Relaxed structures: NiAl2

Films of NiAl2 with (100) faces were cut to different thicknesses. Each has the bulk's composition, and bare surfaces. Indices refer to the conventional cell of the ordered crystal (C2/m). On the cubic axes of the simpler crystal in which Al and Ni aren't told apart, (100) is of the type {111}. The in-plane lattice was held at the bulk's, and all atoms relaxed.

NiAl2 (C2/m), relaxed in r2SCAN (VASP):
{"group": "C2/m", "cell": {"a": 13.343, "b": 2.779, "c": 4.46, "beta": 105.99}, "sites": [["Al", "2a", 0, 0, 0], ["Al", "2d", 0, 0.5, 0.5], ["Al", "4i", 0.1723, 0.5, 0.3037], ["Ni", "4i", 0.1585, 0, 0.8098]]}

NiAl2 (C2/m), relaxed in PBEsol (VASP):
{"group": "C2/m", "cell": {"a": 13.34, "b": 2.798, "c": 4.454, "beta": 105.94}, "sites": [["Al", "2a", 0, 0, 0], ["Al", "2d", 0, 0.5, 0.5], ["Al", "4i", 0.1726, 0.5, 0.3023], ["Ni", "4i", 0.1584, 0, 0.8101]]}

NiAl2 (C2/m), relaxed in LDA (CP2K):
{"group": "C2/m", "cell": {"a": 13.118, "b": 2.755, "c": 4.391, "beta": 106.06}, "sites": [["Al", "2a", 0, 0, 0], ["Al", "2d", 0, 0.5, 0.5], ["Al", "4i", 0.1726, 0.5, 0.3025], ["Ni", "4i", 0.1592, 0, 0.8127]]}

The (100) surface of NiAl2 (C2/m), 6.4 Å film, relaxed in r2SCAN (VASP):
6
Lattice="2.7795 0 0 0 4.4599 0 0 0 17.4237" pbc="T T F"
Al 0 2.544 6.352
Ni 1.39 0.319 6.768
Al 1.39 1.84 8.712
Al 0 4.07 8.712
Ni 1.39 3.36 10.656
Al 0 1.135 11.072

The (100) surface of NiAl2 (C2/m), 6.4 Å film, relaxed in PBEsol (VASP):
6
Lattice="2.7985 0 0 0 4.4537 0 0 0 17.4237" pbc="T T F"
Al 0 2.51 6.335
Ni 1.399 0.293 6.774
Al 1.399 1.837 8.712
Al 0 4.064 8.712
Ni 1.399 3.381 10.65
Al 0 1.164 11.088

The (100) surface of NiAl2 (C2/m), 6.4 Å film, relaxed in LDA (CP2K):
6
Lattice="2.7553 0 0 0 4.3921 0 0 0 17.4237" pbc="T T F"
Al 0 2.464 6.363
Ni 1.378 0.277 6.815
Al 1.378 1.812 8.712
Al 0 4.008 8.712
Ni 1.378 3.347 10.609
Al 0 1.159 11.061

The (100) surface of NiAl2 (C2/m), 12.8 Å film, relaxed in r2SCAN (VASP):
12
Lattice="2.7795 0 0 0 4.4599 0 0 0 23.8328" pbc="T T F"
Al 0 2.534 6.337
Ni 1.39 0.304 6.756
Al 1.39 1.815 8.651
Al 0 4.023 8.702
Ni 1.39 3.283 10.726
Al 0 1.137 10.913
Al 1.39 4.382 12.92
Ni 0 2.236 13.107
Al 1.39 1.496 15.131
Al 0 3.704 15.182
Ni 0 0.755 17.077
Al 1.39 2.986 17.496

The (100) surface of NiAl2 (C2/m), 12.8 Å film, relaxed in PBEsol (VASP):
12
Lattice="2.7985 0 0 0 4.4537 0 0 0 23.8328" pbc="T T F"
Al 0 2.528 6.327
Ni 1.399 0.309 6.754
Al 1.399 1.82 8.65
Al 0 4.025 8.698
Ni 1.399 3.281 10.721
Al 0 1.145 10.915
Al 1.399 4.366 12.917
Ni 0 2.231 13.112
Al 1.399 1.487 15.135
Al 0 3.691 15.183
Ni 0 0.749 17.079
Al 1.399 2.983 17.506

The (100) surface of NiAl2 (C2/m), 12.8 Å film, relaxed in LDA (CP2K):
12
Lattice="2.7553 0 0 0 4.3921 0 0 0 23.8328" pbc="T T F"
Al 0 2.486 6.415
Ni 1.378 0.291 6.857
Al 1.378 1.781 8.702
Al 0 3.953 8.767
Ni 1.378 3.219 10.759
Al 0 1.126 10.933
Al 1.378 4.309 12.9
Ni 0 2.216 13.073
Al 1.378 1.482 15.065
Al 0 3.654 15.131
Ni 0 0.752 16.976
Al 1.378 2.95 17.418

The (100) surface of NiAl2 (C2/m), 19.2 Å film, relaxed in r2SCAN (VASP):
18
Lattice="2.7795 0 0 0 4.4599 0 0 0 30.2418" pbc="T T F"
Al 0 2.544 6.322
Ni 1.39 0.307 6.75
Al 1.39 1.82 8.641
Al 0 4.032 8.699
Ni 1.39 3.291 10.722
Al 0 1.151 10.898
Al 1.39 4.402 12.9
Ni 0 2.246 13.091
Al 1.39 1.449 15.121
Al 0 3.679 15.121
Ni 0 0.653 17.151
Al 1.39 2.957 17.342
Al 0 1.748 19.343
Ni 1.39 4.068 19.52
Al 0 3.327 21.543
Al 1.39 1.079 21.6
Ni 1.39 2.591 23.492
Al 0 0.355 23.92

The (100) surface of NiAl2 (C2/m), 19.2 Å film, relaxed in PBEsol (VASP):
18
Lattice="2.7985 0 0 0 4.4537 0 0 0 30.2418" pbc="T T F"
Al 0 2.527 6.311
Ni 1.399 0.299 6.749
Al 1.399 1.817 8.639
Al 0 4.025 8.697
Ni 1.399 3.286 10.719
Al 0 1.156 10.901
Al 1.399 4.393 12.897
Ni 0 2.247 13.09
Al 1.399 1.447 15.121
Al 0 3.674 15.121
Ni 0 0.648 17.152
Al 1.399 2.956 17.345
Al 0 1.738 19.341
Ni 1.399 4.063 19.523
Al 0 3.324 21.545
Al 1.399 1.078 21.603
Ni 1.399 2.596 23.493
Al 0 0.368 23.931

The (100) surface of NiAl2 (C2/m), 19.2 Å film, relaxed in LDA (CP2K):
18
Lattice="2.7553 0 0 0 4.3921 0 0 0 30.2418" pbc="T T F"
Al 0 2.485 6.456
Ni 1.378 0.282 6.909
Al 1.378 1.777 8.749
Al 0 3.953 8.823
Ni 1.378 3.225 10.812
Al 0 1.138 10.976
Al 1.378 4.331 12.937
Ni 0 2.223 13.116
Al 1.378 1.427 15.121
Al 0 3.623 15.121
Ni 0 0.631 17.126
Al 1.378 2.916 17.305
Al 0 1.717 19.265
Ni 1.378 4.022 19.429
Al 0 3.293 21.419
Al 1.378 1.078 21.493
Ni 1.378 2.572 23.332
Al 0 0.37 23.786
